Computed properties of La2PdCuSi4 (Amm2)

La2PdCuSi4 was built from La2PdNiSi4 (Amm2; itself made from Mg2LaNi by substitution) by replacing Ni by Cu.

How was it computed?
The geometry is from PBEsol (VASP, 500 eV cutoff) under symmetry constraints. Values from the machine-learned potential PET-OMat-S follow a separate relaxation.

Computing times, on virtual CPUs of a shared server
Method | k-points | One run
PBEsol (VASP) | 6×10×10 | not given
TPSS (Quantum ESPRESSO) | 6×10×10 | 26 min on 16 CPUs
PET-OMat-S | n/a | under 1 s on 1 CPU
One run is the wall time to compute the 8-atom cell from scratch, at fixed geometry with those k-points, plus any analysis of its bands, orbitals and charges, which differs between methods.

A machine-learned potential finds that this structure, once disturbed, distorts and gains at least 90 meV per atom. The density of states is a broadened average over interpolated bands, and can be 20% or more from the value at the Fermi level itself.

Where are the atoms?
The crystal is orthorhombic (Amm2). Its primitive cell in JSON:
{"lattice_angstrom": [[6.4982, 0.0, 0.0], [0.0, 2.004, 5.776], [0.0, -2.004, 5.776]], "species": ["Si", "Si", "Si", "Si", "Cu", "Pd", "La", "La"], "fractional": [[0.6878, 0.1593, 0.1593], [0.8058, 0.8422, 0.8422], [0.3122, 0.1593, 0.1593], [0.1942, 0.8422, 0.8422], [0.5, 0.7134, 0.7134], [0.0, 0.2843, 0.2843], [0.0, 0.5615, 0.5615], [0.5, 0.4378, 0.4378]]}

What is known of its stability?
At 0 K, PET-OMat-S finds almost no stiffness against one strain.

What does the calculation predict?
Method | Formation energy (eV/atom) | Volume per atom (Å³) | Density of states at E_F (states/eV per atom)
PBEsol | −0.619 | 18.80 | 0.45
PET-OMat-S | −0.559 | 19.50 | n/a

It has no band gap in PBEsol.